Relaxed structures: PbSnF4

The crystal structure of PbSnF4 was changed from C2221 (form 1) to C2221 (form 2) or P4/nmm. The composition was held, and the atoms and the lattice relaxed within each structure's symmetry.

PbSnF4 (C2221), started as C2221 (form 1), relaxed in r2SCAN+rVV10 (VASP):
{"group": "C222_1", "cell": {"a": 7.029, "b": 7.121, "c": 8.122}, "sites": [["F", "8c", 0.0571, 0.1837, 0.5768], ["F", "8c", 0.196, 0.4498, 0.3111], ["Pb", "4a", 0.0446, 0.5, 0], ["Sn", "4b", 0, 0.0305, 0.25]]}

PbSnF4 (C2221), started as C2221 (form 1), relaxed in rev-vdW-DF2 (VASP):
{"group": "C222_1", "cell": {"a": 7.182, "b": 7.281, "c": 8.144}, "sites": [["F", "8c", 0.0524, 0.1846, 0.5694], ["F", "8c", 0.1935, 0.4506, 0.3038], ["Pb", "4a", 0.04, 0.5, 0], ["Sn", "4b", 0, 0.0261, 0.25]]}

PbSnF4 (C2221), started as C2221 (form 1), relaxed in LDA (SIESTA):
{"group": "C222_1", "cell": {"a": 6.915, "b": 6.971, "c": 7.944}, "sites": [["F", "8c", 0.063, 0.1808, 0.5617], ["F", "8c", 0.1922, 0.4421, 0.3018], ["Pb", "4a", 0.0574, 0.5, 0], ["Sn", "4b", 0, 0.0419, 0.25]]}

PbSnF4 (P4/nmm), unstable to distortion according to a learned potential, relaxed in r2SCAN+rVV10 (VASP) (doubtful: two programs disagree under rev-vdW-DF2):
{"group": "P4/nmm", "origin": 2, "cell": {"a": 4.276, "c": 10.206}, "sites": [["F", "2b", 0.25, 0.75, 0.5], ["F", "2c", 0.25, 0.25, 0.3292], ["F", "4f", 0.25, 0.75, 0.1905], ["Pb", "2c", 0.25, 0.25, 0.6254], ["Sn", "2c", 0.25, 0.25, 0.1241]]}

PbSnF4 (P4/nmm), unstable to distortion according to a learned potential, relaxed in LDA (SIESTA):
{"group": "P4/nmm", "origin": 2, "cell": {"a": 4.298, "c": 9.707}, "sites": [["F", "2b", 0.25, 0.75, 0.5], ["F", "2c", 0.25, 0.25, 0.3367], ["F", "4f", 0.25, 0.75, 0.1889], ["Pb", "2c", 0.25, 0.25, 0.6244], ["Sn", "2c", 0.25, 0.25, 0.1199]]}
